SnPb7S2Se6 (Pm)

This crystal was built from SnGe7S2Se6 (Pm; itself made from GeSe by substitution) by replacing Ge by Pb.

How was it computed?
The geometry is from rev-vdW-DF2 (VASP, 500 eV cutoff) under symmetry constraints. Single-point runs followed with the hybrid HSE06@PBE (GPAW) and rSCAN (VASP).

Computing times, on virtual CPUs of a shared Intel Xeon server
Method | k-points | One run
rev-vdW-DF2 (VASP) | 5×6×1 | not given
rSCAN (VASP) | 5×6×1 | not given
HSE06@PBE (GPAW) | 3×3×1 | 2.2 min on 6 CPUs
One run is the wall time to compute the 16-atom cell from scratch, at fixed geometry with those k-points, plus any analysis of its bands, orbitals and charges, which differs between methods.

An atom moved by 1.2 Å as the cell relaxed, so its bonds may not be those that it was built with. Spin-orbit coupling is left out of the properties listed below, though the crystal holds Pb. The formation energy's elemental references include the S8 molecule.

Where are the atoms?
The crystal is monoclinic (Pm). Its primitive cell in extended XYZ format, in Å:
16
Lattice="4.333 0 0.0226 0 4.3042 0 -0.1232 0 24.4719" pbc="T T T"
S 0.946 2.152 22.926
S 2.954 0 13.796
Pb 1.077 2.152 1.449
Pb 3.221 0 10.813
Pb 3.233 0 4.615
Pb 1.066 2.152 7.673
Pb 3.164 0 22.933
Pb 3.191 0 16.767
Pb 0.999 2.152 19.931
Se 1.033 2.152 10.778
Se 3.227 0 1.52
Se 3.205 0 7.708
Se 1.057 2.152 4.576
Se 3.137 0 19.874
Se 1.003 2.152 16.805
Sn 1.166 2.152 13.792

Sn has 4 S at 2.80 to 3.33 and 2 Se at 3.02 Å.

What does the calculation predict?
Band gap (eV): rev-vdW-DF2 gives 0.18, HSE06@PBE gives 0.46, rSCAN gives 0.43
Formation energy (eV/atom): rev-vdW-DF2 gives −0.572
Volume per atom (Å³): rev-vdW-DF2 gives 28.53
Harmonic-mean electron mass (m_e): rSCAN gives 0.147

The rev-vdW-DF2 gap is so narrow that the bands may be crossed or inverted.